Crystal record: Sr2FeBiO6 (P4/mmm)

This crystal was derived from Sr2FeNbO6 (Amm2; itself made from BaTiO3 by substitution) by replacing Nb by Bi.

The geometry is from r2SCAN (VASP, 520 eV cutoff) under symmetry constraints. Values from PBEsol (VASP) and the machine-learned potential SevenNet-l3i5 follow a separate relaxation.

Computing times, on virtual CPUs of a shared AMD EPYC server
Method | k-points | One run
r2SCAN (VASP) | 4×9×9 | not given
r2SCAN (GPAW) | 4×9×9 | 11 min on 8 CPUs
PBEsol (VASP) | 4×9×9 | not given
LAK (VASP) | 4×9×9 | not given
HSEsol (VASP) | 3×5×5 | not given
SevenNet-l3i5 | n/a | under 1 s on 1 CPU
One run is the wall time to compute the 10-atom cell from scratch, at fixed geometry with those k-points, plus any analysis of its bands, orbitals and charges, which differs between methods.

A machine-learned potential finds that this structure, once disturbed, distorts and gains at least 71 meV per atom. r2SCAN tends to overstate a metal's moments. Bulk Sr2FeBiO6 was computed with parallel spins. At its relaxed geometry under PBEsol, one antiparallel start ends within 15 meV per magnetic atom, so the true order is left open. That test may not hold for r2SCAN, which finds much larger moments.

The crystal is tetragonal (P4/mmm). Its primitive cell in extended XYZ format, in Å:
10
Lattice="8.1486 0 0 0 2.8885 2.8885 0 -2.8885 2.8885" pbc="T T T"
O 0 1.444 4.31
O 0 -1.444 4.31
O 6.041 0 2.865
O 4.074 1.444 4.31
O 4.074 -1.444 4.31
O 2.108 0 2.865
Fe 4.074 0 2.865
Sr 5.838 0 5.754
Sr 2.311 0 5.754
Bi 0 0 2.865

Formation energy (eV/atom): r2SCAN gives −2.067, PBEsol gives −1.893
Spin moment per atom (μB): r2SCAN gives 0.45, PBEsol gives 0.36
Volume per atom (Å³): r2SCAN gives 13.60, PBEsol gives 13.50, SevenNet-l3i5 gives 14.05
Bulk modulus (GPa): SevenNet-l3i5 gives 123

It has no band gap in r2SCAN, and the states at the Fermi level are mainly O p and Fe d.

At 0 K, SevenNet-l3i5 finds it unstable, with imaginary vibration at the zone centre (down to 91i cm⁻¹).